Relaxed structures: Ga4PAs2Sb

One point defect at a time was put into Ga4PAs2Sb: Ga vacancy (next to 2 As and 2 Sb); Sb vacancy. The perfect cell has 32 atoms. Its lattice was held, and the atoms relaxed.

Ga4PAs2Sb (P-4m2), relaxed in MS-B86bl (VASP):
{"group": "P-4m2", "cell": {"a": 4.07, "c": 11.553}, "sites": [["As", "2e", 0, 0, 0.2366], ["Ga", "2g", 0, 0.5, 0.3586], ["Ga", "2g", 0, 0.5, 0.8857], ["P", "1b", 0.5, 0.5, 0], ["Sb", "1c", 0.5, 0.5, 0.5]]}

A neutral Ga vacancy (next to 2 As and 2 Sb) in Ga4PAs2Sb (P-4m2), 32-atom cell, relaxed in r2SCAN (VASP):
{"group": "Imm2", "cell": {"a": 8.107, "b": 8.107, "c": 22.894}, "sites": [["As", "4d", 0, 0.2461, 0.8822], ["As", "4d", 0, 0.2472, 0.6193], ["As", "4d", 0, 0.2505, 0.1168], ["As", "4d", 0, 0.2732, 0.3757], ["Ga", "2a", 0, 0, 0.0551], ["Ga", "2a", 0, 0, 0.3315], ["Ga", "2a", 0, 0, 0.5554], ["Ga", "2a", 0, 0, 0.8169], ["Ga", "2b", 0, 0.5, 0.0544], ["Ga", "2b", 0, 0.5, 0.5574], ["Ga", "2b", 0, 0.5, 0.8239], ["Ga", "8e", 0.2398, 0.2506, 0.4412], ["Ga", "8e", 0.2476, 0.2646, 0.1793], ["P", "4c", 0.2485, 0.5, 0.4997], ["P", "4c", 0.249, 0, 0.4984], ["Sb", "4c", 0.2053, 0.5, 0.2595], ["Sb", "4c", 0.2427, 0, 0.2499]]}

A neutral Ga vacancy (next to 2 As and 2 Sb) in Ga4PAs2Sb (P-4m2), 32-atom cell, relaxed in PBEsol (VASP):
{"group": "Imm2", "cell": {"a": 8.092, "b": 8.092, "c": 22.837}, "sites": [["As", "4d", 0, 0.2459, 0.8822], ["As", "4d", 0, 0.2465, 0.6199], ["As", "4d", 0, 0.2514, 0.1167], ["As", "4d", 0, 0.2779, 0.3738], ["Ga", "2a", 0, 0, 0.0551], ["Ga", "2a", 0, 0, 0.3321], ["Ga", "2a", 0, 0, 0.5553], ["Ga", "2a", 0, 0, 0.8167], ["Ga", "2b", 0, 0.5, 0.0535], ["Ga", "2b", 0, 0.5, 0.5579], ["Ga", "2b", 0, 0.5, 0.8234], ["Ga", "8e", 0.2387, 0.2511, 0.4408], ["Ga", "8e", 0.2469, 0.2671, 0.1798], ["P", "4c", 0.248, 0, 0.4978], ["P", "4c", 0.2481, 0.5, 0.4997], ["Sb", "4c", 0.2008, 0.5, 0.2616], ["Sb", "4c", 0.2409, 0, 0.2498]]}

A neutral Sb vacancy in Ga4PAs2Sb (P-4m2), 32-atom cell, relaxed in r2SCAN (VASP):
{"group": "I-4m2", "cell": {"a": 8.107, "c": 22.894}, "sites": [["As", "16j", 0.2457, 0.2519, 0.1196], ["Ga", "8i", 0, 0.2465, 0.5589], ["Ga", "8i", 0, 0.2477, 0.8204], ["Ga", "8i", 0, 0.2501, 0.0562], ["Ga", "8i", 0, 0.2787, 0.3168], ["P", "2a", 0, 0, 0], ["P", "2b", 0, 0, 0.5], ["P", "4f", 0, 0.5, 0.5019], ["Sb", "2d", 0, 0.5, 0.75], ["Sb", "4e", 0, 0, 0.2515]]}

A neutral Sb vacancy in Ga4PAs2Sb (P-4m2), 32-atom cell, relaxed in PBEsol (VASP):
{"group": "I-4m2", "cell": {"a": 8.092, "c": 22.837}, "sites": [["As", "16j", 0.2452, 0.2531, 0.12], ["Ga", "8i", 0, 0.2458, 0.5593], ["Ga", "8i", 0, 0.2473, 0.8205], ["Ga", "8i", 0, 0.2506, 0.056], ["Ga", "8i", 0, 0.2817, 0.3154], ["P", "2a", 0, 0, 0], ["P", "2b", 0, 0, 0.5], ["P", "4f", 0, 0.5, 0.5025], ["Sb", "2d", 0, 0.5, 0.75], ["Sb", "4e", 0, 0, 0.2517]]}

A neutral Sb vacancy in Ga4PAs2Sb (P-4m2), 32-atom cell, relaxed in MS-B86bl (VASP):
{"group": "I-4m2", "cell": {"a": 8.14, "c": 23.105}, "sites": [["As", "16j", 0.2473, 0.2513, 0.1194], ["Ga", "8i", 0, 0.2476, 0.5578], ["Ga", "8i", 0, 0.2487, 0.8206], ["Ga", "8i", 0, 0.249, 0.0571], ["Ga", "8i", 0, 0.277, 0.3177], ["P", "2a", 0, 0, 0], ["P", "2b", 0, 0, 0.5], ["P", "4f", 0, 0.5, 0.5005], ["Sb", "2d", 0, 0.5, 0.75], ["Sb", "4e", 0, 0, 0.2512]]}
